Monoclinic Fe2IrRh6 from first principles

The starting structure is a calculated one from the Alexandria database (agm005632754).

We optimised the atoms and lattice with plane-wave r2SCAN in our DFT code, keeping the symmetry. We then ran EV93 (VASP) on the result. For comparison we relaxed it with PBEsol (our DFT code) and the machine-learned potential MACE-MPA-0.

Computing times, on virtual CPUs of a shared AMD EPYC server
Method | k-points | One run
r2SCAN (our DFT code) | 11×11×5 | 3.7 min on 8 CPUs
r2SCAN (VASP) | 11×11×5 | not given
PBEsol (our DFT code) | 11×11×5 | 2 min on 2 CPUs
EV93 (VASP) | 11×11×5 | not given
r2SCAN+rVV10 (our DFT code) | 11×11×5 | 2 min on 2 CPUs
MACE-MPA-0 | n/a | under 1 s on 1 CPU
PBEsol+DMFT (w2dynamics) | 12×12×6 | not given
One run is the wall time to compute the 9-atom cell from scratch, at fixed geometry with those k-points, plus any analysis of its bands, orbitals and charges, which differs between methods. DMFT's k-points and times are for primitive cells, which can have fewer atoms, and one run covers its bands and all the iterations of its loop.

r2SCAN tends to overstate a metal's moments. EV93 is Engel and Vosko's GGA, whose exchange was fitted to atoms' potentials and not to energies. The density of states is a broadened average over interpolated bands, and can be 20% or more from the value at the Fermi level itself. Bulk Fe2IrRh6 was computed with parallel spins. At its relaxed geometry under PBEsol, the lower of two antiparallel starts ends within 15 meV per magnetic atom, so the true order is left open. That test may not hold for r2SCAN, which finds much larger moments.

{"space_group": "C2/m (No. 12)", "abc_angstrom": [13.885, 2.696, 7.208], "angles": [90, 115.42, 90], "sites": [["Fe", "4i", 0.1465, 0, 0.6615], ["Rh", "4i", 0.1903, 0, 0.3342], ["Rh", "4i", 0.3332, 0, 0.0038], ["Rh", "4i", 0.5197, 0, 0.3364], ["Ir", "2a", 0, 0, 0]]}

At 0 K, PBEsol finds no imaginary vibration at the zone centre.

Property | r2SCAN | PBEsol | MACE-MPA-0 | EV93
Formation energy (eV/atom) | −0.042 | −0.008 | −0.014 | n/a
Spin moment per atom (μB) | 0.79 | 0.59 | n/a | 0.68
Volume per atom (Å³) | 13.54 | 13.16 | 13.81 | n/a
Bulk modulus (GPa) | n/a | 269 | 242 | n/a
Density of states at E_F (states/eV per atom) | 1.16 | 1.22 | n/a | 1.26
Shear modulus (GPa) | n/a | 132 | 115 | n/a
Debye temperature from elasticity (K) | n/a | 450 | 423 | n/a
Highest phonon at Γ (cm⁻¹) | n/a | 258 | 216 | n/a

It has no band gap in r2SCAN, and the states at the Fermi level are mainly Rh d. Dynamical mean-field theory (PBEsol+DMFT in w2dynamics; U = 6.6 eV and J = 0.82 eV on Fe d; U = 4.5 eV and J = 0.67 eV on Rh d) describes the paramagnet at 600 K. Such results depend on U and J. The paramagnet is a bad metal, in which d electrons of Fe scatter too strongly to form quasiparticles, so it has no mass enhancement. It has unscreened d moments of up to 2.3 μB.